Relaxed structures: Ta

The crystal structure of Ta was changed from Cccm to Fd-3m, bcc, fcc or hcp. The composition was held, and the atoms and the lattice relaxed within each structure's symmetry.

Ta (Cccm), relaxed in r2SCAN (our DFT code):
{"group": "Cccm", "cell": {"a": 2.935, "b": 5.145, "c": 14.652}, "sites": [["Ta", "4c", 0, 0, 0], ["Ta", "8k", 0.25, 0.25, 0.334]]}

Ta (Cccm), relaxed in rMS-RPBEl (VASP):
{"group": "Cccm", "cell": {"a": 2.924, "b": 5.128, "c": 14.585}, "sites": [["Ta", "4c", 0, 0, 0], ["Ta", "8k", 0.25, 0.25, 0.3342]]}

Ta (Fd-3m), relaxed in rMS-RPBEl (VASP):
{"group": "Fd-3m", "origin": 2, "cell": {"a": 7.616}, "sites": [["Ta", "8a", 0.125, 0.125, 0.125], ["Ta", "16d", 0, 0, 0.5]]}

Ta (Im-3m), relaxed in rMS-RPBEl (VASP):
{"group": "Im-3m", "cell": {"a": 3.29}, "sites": [["Ta", "2a", 0, 0, 0]]}

Ta (Fm-3m), unstable to distortion according to a learned potential, relaxed in rMS-RPBEl (VASP):
{"group": "Fm-3m", "cell": {"a": 4.19}, "sites": [["Ta", "4a", 0, 0, 0]]}

Ta (P63/mmc), unstable to distortion according to a learned potential, relaxed in rMS-RPBEl (VASP):
{"group": "P6_3/mmc", "cell": {"a": 2.875, "c": 5.108}, "sites": [["Ta", "2c", "1/3", "2/3", 0.25]]}
